Relaxed structures: CuAlS2

Films of CuAlS2 with (110) faces were cut to different thicknesses. Each has the bulk's composition, and bare surfaces. The in-plane lattice was held at the bulk's, and all atoms relaxed.

The (110) surface of CuAlS2 (I-42d), 7.6 Å film, relaxed in PBE (GPAW):
16
Lattice="6.5002 -0.0032 0 -2.098 6.1524 0 0 0 18.7296" pbc="T T F"
S 3.317 2.261 6.166
S -1.051 5.321 6.526
Cu 3.028 0.226 7.023
Al 5.047 3.181 7.108
Cu 2.521 2.959 8.21
S 0.159 2.268 8.41
Al -2.03 6.13 8.394
S 2.319 5.329 8.473
S 3.409 2.266 10.319
S -0.931 5.33 10.257
Al 1.221 6.129 10.336
Cu -0.729 2.96 10.519
Al 1.797 3.183 11.622
Cu 6.278 0.224 11.707
S 2.199 5.319 12.204
S 0.067 2.263 12.564
